Relaxed structures: W2Mo2S3Se5

In W2Mo2S3Se5, every Mo atom was replaced by Ti, V, Nb or Sn. Each began in the structure of W2Mo2S3Se5, and the atoms and the lattice relaxed within its symmetry.

W2V2S3Se5 (Pm), held on the lattice of W2Mo2S3Se5, relaxed in PBE+D3(BJ) (GPAW):
{"group": "Pm", "cell": {"a": 5.586, "b": 3.229, "c": 12.561, "beta": 90.39}, "sites": [["S", "1a", 0.1818, 0, 0.6355], ["S", "1b", 0.3269, 0.5, 0.1251], ["S", "1b", 0.6724, 0.5, 0.8698], ["Se", "1a", 0.185, 0, 0.8861], ["Se", "1a", 0.8159, 0, 0.1154], ["Se", "1a", 0.82, 0, 0.3744], ["Se", "1b", 0.3293, 0.5, 0.3816], ["Se", "1b", 0.6695, 0.5, 0.618], ["V", "1b", 0.3388, 0.5, 0.7521], ["V", "1b", 0.6498, 0.5, 0.2452], ["W", "1a", 0.1637, 0, 0.245], ["W", "1a", 0.847, 0, 0.752]]}
